Relaxed structures: AgCu2Al

A uniaxial stress strained AgCu2Al along [001]. Positive strain is tensile. Indices refer to the conventional cell of the ordered crystal (Imm2). On the tetragonal axes of the simpler crystal in which Cu and Ag aren't told apart, [001] is of the type <001>. The atoms and the rest of the lattice relaxed, so that the only stress is the imposed one.

AgCu2Al (Imm2), -0.8% uniaxial strain along [001], relaxed in PBEsol (VASP):
{"group": "Imm2", "cell": {"a": 3.721, "b": 3.758, "c": 23.002}, "sites": [["Ag", "2a", 0, 0, 0.0818], ["Ag", "2a", 0, 0, 0.9141], ["Ag", "2b", 0, 0.5, 0.171], ["Al", "2b", 0, 0.5, 0.3306], ["Al", "2b", 0, 0.5, 0.673], ["Al", "2b", 0, 0.5, 0.9979], ["Cu", "2a", 0, 0, 0.2548], ["Cu", "2a", 0, 0, 0.4147], ["Cu", "2a", 0, 0, 0.5794], ["Cu", "2a", 0, 0, 0.7547], ["Cu", "2b", 0, 0.5, 0.4979], ["Cu", "2b", 0, 0.5, 0.8302]]}

AgCu2Al (Imm2), -1.6% uniaxial strain along [001], relaxed in PBEsol (VASP):
{"group": "Imm2", "cell": {"a": 3.71, "b": 3.798, "c": 22.816}, "sites": [["Ag", "2a", 0, 0, 0.171], ["Ag", "2b", 0, 0.5, 0.0819], ["Ag", "2b", 0, 0.5, 0.9141], ["Al", "2a", 0, 0, 0.3305], ["Al", "2a", 0, 0, 0.6731], ["Al", "2a", 0, 0, 0.9978], ["Cu", "2a", 0, 0, 0.4979], ["Cu", "2a", 0, 0, 0.8303], ["Cu", "2b", 0, 0.5, 0.2547], ["Cu", "2b", 0, 0.5, 0.4146], ["Cu", "2b", 0, 0.5, 0.5793], ["Cu", "2b", 0, 0.5, 0.7548]]}

AgCu2Al (Imm2), -2.4% uniaxial strain along [001], relaxed in PBEsol (VASP):
{"group": "Imm2", "cell": {"a": 3.72, "b": 3.82, "c": 22.631}, "sites": [["Ag", "2a", 0, 0, 0.1711], ["Ag", "2b", 0, 0.5, 0.0819], ["Ag", "2b", 0, 0.5, 0.914], ["Al", "2a", 0, 0, 0.3304], ["Al", "2a", 0, 0, 0.6732], ["Al", "2a", 0, 0, 0.9978], ["Cu", "2a", 0, 0, 0.4978], ["Cu", "2a", 0, 0, 0.8303], ["Cu", "2b", 0, 0.5, 0.2548], ["Cu", "2b", 0, 0.5, 0.4145], ["Cu", "2b", 0, 0.5, 0.5793], ["Cu", "2b", 0, 0.5, 0.755]]}

AgCu2Al (Imm2), -2.4% uniaxial strain along [001], other dimensions held, relaxed in PBEsol (VASP):
{"group": "Imm2", "cell": {"a": 3.71, "b": 3.745, "c": 22.631}, "sites": [["Ag", "2a", 0, 0, 0.1711], ["Ag", "2b", 0, 0.5, 0.0817], ["Ag", "2b", 0, 0.5, 0.9141], ["Al", "2a", 0, 0, 0.3306], ["Al", "2a", 0, 0, 0.6728], ["Al", "2a", 0, 0, 0.9978], ["Cu", "2a", 0, 0, 0.4978], ["Cu", "2a", 0, 0, 0.8303], ["Cu", "2b", 0, 0.5, 0.2547], ["Cu", "2b", 0, 0.5, 0.4147], ["Cu", "2b", 0, 0.5, 0.5797], ["Cu", "2b", 0, 0.5, 0.7547]]}
